Relaxed structures: TaAuAg

The outermost plane of Ag on both faces of a (110) film of TaAuAg was replaced by Mg, Cu or Cd. The film has 24 atoms in its cell. They relaxed, at the in-plane lattice that an earlier step gave it.

A (110) film of TaAuAg, about 8 Å thick, relaxed in PBEsol:
24
Lattice="12.6573 0 0 0 4.013 0 0 0 19.046" pbc="T T F"
Ag 5.237 1.003 6.48
Au 9.576 1.003 6.464
Au 3.081 3.01 6.464
Ag 7.421 3.01 6.48
Ta 0.996 1.003 6.633
Ta 11.662 3.01 6.633
Au 3.22 1.003 8.514
Ag 7.339 1.003 8.469
Ta 11.519 1.003 8.528
Ta 1.138 3.01 8.528
Ag 5.318 3.01 8.469
Au 9.437 3.01 8.514
Ta 1.138 1.003 10.518
Au 9.437 1.003 10.532
Au 3.22 3.01 10.532
Ta 11.519 3.01 10.518
Ag 5.318 1.003 10.577
Ag 7.339 3.01 10.577
Ta 11.662 1.003 12.413
Ta 0.996 3.01 12.413
Au 3.081 1.003 12.582
Ag 7.421 1.003 12.566
Ag 5.237 3.01 12.566
Au 9.576 3.01 12.582

A (110) film of TaAuAg, about 8 Å thick, with Mg for the outermost Ag, relaxed in PBEsol:
24
Lattice="12.6573 0 0 0 4.013 0 0 0 19.1186" pbc="T T F"
Mg 4.961 1.003 6.367
Mg 7.696 3.01 6.367
Au 9.608 1.003 6.473
Au 3.049 3.01 6.473
Ta 0.979 1.003 6.678
Ta 11.679 3.01 6.678
Ag 7.313 1.003 8.451
Ag 5.344 3.01 8.451
Au 3.245 1.003 8.568
Ta 11.523 1.003 8.575
Ta 1.134 3.01 8.575
Au 9.412 3.01 8.568
Ta 1.134 1.003 10.544
Ta 11.523 3.01 10.544
Au 9.412 1.003 10.551
Au 3.245 3.01 10.551
Ag 5.344 1.003 10.668
Ag 7.313 3.01 10.668
Ta 11.679 1.003 12.441
Ta 0.979 3.01 12.441
Au 3.049 1.003 12.645
Au 9.608 3.01 12.645
Mg 7.696 1.003 12.751
Mg 4.961 3.01 12.751

A (110) film of TaAuAg, about 8 Å thick, with Cu for the outermost Ag, relaxed in PBEsol:
24
Lattice="12.6573 0 0 0 4.013 0 0 0 19.1186" pbc="T T F"
Au 9.494 1.003 6.555
Au 3.163 3.01 6.555
Ta 0.997 1.003 6.662
Ta 11.66 3.01 6.662
Cu 5.193 1.003 6.811
Cu 7.464 3.01 6.811
Ag 7.314 1.003 8.487
Ag 5.344 3.01 8.487
Au 3.227 1.003 8.56
Ta 11.521 1.003 8.554
Ta 1.137 3.01 8.554
Au 9.43 3.01 8.56
Ta 1.137 1.003 10.564
Ag 5.344 1.003 10.631
Au 9.43 1.003 10.558
Au 3.227 3.01 10.558
Ag 7.314 3.01 10.631
Ta 11.521 3.01 10.564
Cu 7.464 1.003 12.308
Cu 5.193 3.01 12.308
Ta 11.66 1.003 12.457
Ta 0.997 3.01 12.457
Au 3.163 1.003 12.564
Au 9.494 3.01 12.564

A (110) film of TaAuAg, about 8 Å thick, with Cd for the outermost Ag, relaxed in PBEsol:
24
Lattice="12.6573 0 0 0 4.013 0 0 0 19.1186" pbc="T T F"
Cd 5.14 1.003 6.349
Cd 7.517 3.01 6.349
Au 9.597 1.003 6.468
Au 3.06 3.01 6.468
Ta 0.989 1.003 6.661
Ta 11.668 3.01 6.661
Ag 7.336 1.003 8.507
Ag 5.321 3.01 8.507
Au 3.222 1.003 8.556
Ta 11.523 1.003 8.562
Ta 1.134 3.01 8.562
Au 9.436 3.01 8.556
Ta 1.134 1.003 10.557
Ag 5.321 1.003 10.612
Au 9.436 1.003 10.563
Au 3.222 3.01 10.563
Ag 7.336 3.01 10.612
Ta 11.523 3.01 10.557
Ta 11.668 1.003 12.457
Ta 0.989 3.01 12.457
Au 3.06 1.003 12.651
Au 9.597 3.01 12.651
Cd 7.517 1.003 12.77
Cd 5.14 3.01 12.77
